Orthorhombic Nb2Ir3Pt3 from first principles

Nb2Ir3Pt3 was built from NbIr3 (Pm-3m) by replacing 50% of the Ir by Pt in an ordered pattern.

Our DFT code relaxed the cell in r2SCAN, with our DFT code's soft PAW datasets, plane waves to 500 eV, Gaussian smearing of 0.1 eV. A copy was also relaxed with the hybrid HSE06 (our DFT code) and PBEsol (our DFT code).

Computing times, on virtual CPUs of a shared AMD EPYC server
Method | k-points | One run
r2SCAN (our DFT code) | 9×9×9 | 2.4 min on 1 CPU
r2SCAN (VASP) | 9×9×9 | not given
PBEsol (our DFT code) | 9×9×9 | 75 s on 1 CPU
r2SCAN+D3(BJ)-ATM (our DFT code) | 9×9×9 | 77 s on 1 CPU
r2SCAN-L (VASP) | 9×9×9 | not given
HSE06 (our DFT code) | 7×7×7 | 69 s on 8 CPUs
HISS (our DFT code) | 7×7×7 | 82 s on 8 CPUs
One run is the wall time to compute the 8-atom cell from scratch, at fixed geometry with those k-points, plus any analysis of its bands, orbitals and charges, which differs between methods.

HSE06 tends to make a metal's bands too wide and its moments too large, so a GGA is often nearer to measurement. The density of states is a broadened average over interpolated bands, and can be 20% or more from the value at the Fermi level itself.

data_Nb2Ir3Pt3
_symmetry_space_group_name_H-M 'Fmmm'
_symmetry_Int_Tables_number 69
_cell_length_a 7.763
_cell_length_b 7.879
_cell_length_c 7.961
_cell_angle_alpha 90
_cell_angle_beta 90
_cell_angle_gamma 90
loop_
_atom_site_label
_atom_site_fract_x
_atom_site_fract_y
_atom_site_fract_z
Nb1 0.25 0 0.25
Pt1 0.25 0.25 0
Ir1 0 0.25 0.25
Pt2 0 0 0
Ir2 0 0 0.5

Property | Method and value
Formation energy (eV/atom) | r2SCAN gives −0.618, HSE06 gives −0.705, PBEsol gives −0.584
Volume per atom (Å³) | r2SCAN gives 15.22, HSE06 gives 15.01, PBEsol gives 14.99
Bulk modulus (GPa) | HSE06 gives 318, PBEsol gives 313
Density of states within 0.4 eV of E_F (states/eV per atom) | r2SCAN gives 0.55, HSE06 gives 0.39, PBEsol gives 0.59
Shear modulus (GPa) | HSE06 gives 164, PBEsol gives 161
Debye temperature from elasticity (K) | HSE06 gives 399, PBEsol gives 395

It has no band gap in r2SCAN, and the states at the Fermi level are mainly Ir d and Pt d. It has none in HSE06 or HISS either.

At 0 K, r2SCAN finds no imaginary vibration at the zone centre. Its r2SCAN energy of mixing from NbIr3 and NbPt3 in the Pm-3m structure is −3 meV/atom.